Relaxed structures: CaHg

In CaHg, one Hg atom in 16 was replaced by Al or Ga. All runs used one cell of 32 atoms, in which the atoms and the lattice relaxed.

Al substituting for Hg in CaHg (Pm-3m), 1 in 16, relaxed in r2SCAN (VASP):
{"group": "Fm-3m", "cell": {"a": 15.032}, "sites": [["Al", "4a", 0, 0, 0], ["Ca", "32f", 0.1249, 0.1249, 0.3751], ["Ca", "32f", 0.1254, 0.1254, 0.1254], ["Hg", "4b", 0, 0, 0.5], ["Hg", "8c", 0.25, 0.25, 0.25], ["Hg", "24d", 0, 0.25, 0.25], ["Hg", "24e", 0, 0, 0.2468]]}

Al substituting for Hg in CaHg (Pm-3m), 1 in 16, relaxed in PBEsol (VASP):
{"group": "Fm-3m", "cell": {"a": 14.878}, "sites": [["Al", "4a", 0, 0, 0], ["Ca", "32f", 0.1249, 0.1249, 0.3751], ["Ca", "32f", 0.1255, 0.1255, 0.1255], ["Hg", "4b", 0, 0, 0.5], ["Hg", "8c", 0.25, 0.25, 0.25], ["Hg", "24d", 0, 0.25, 0.25], ["Hg", "24e", 0, 0, 0.2463]]}

Ga substituting for Hg in CaHg (Pm-3m), 1 in 16, relaxed in r2SCAN (VASP):
{"group": "Fm-3m", "cell": {"a": 15.015}, "sites": [["Ca", "32f", 0.1239, 0.1239, 0.1239], ["Ca", "32f", 0.1255, 0.1255, 0.3745], ["Ga", "4a", 0, 0, 0], ["Hg", "4b", 0, 0, 0.5], ["Hg", "8c", 0.25, 0.25, 0.25], ["Hg", "24d", 0, 0.25, 0.25], ["Hg", "24e", 0, 0, 0.2501]]}

Ga substituting for Hg in CaHg (Pm-3m), 1 in 16, relaxed in PBEsol (VASP):
{"group": "Fm-3m", "cell": {"a": 14.863}, "sites": [["Ca", "32f", 0.1242, 0.1242, 0.1242], ["Ca", "32f", 0.1254, 0.1254, 0.3746], ["Ga", "4a", 0, 0, 0], ["Hg", "4b", 0, 0, 0.5], ["Hg", "8c", 0.25, 0.25, 0.25], ["Hg", "24d", 0, 0.25, 0.25], ["Hg", "24e", 0, 0, 0.2494]]}
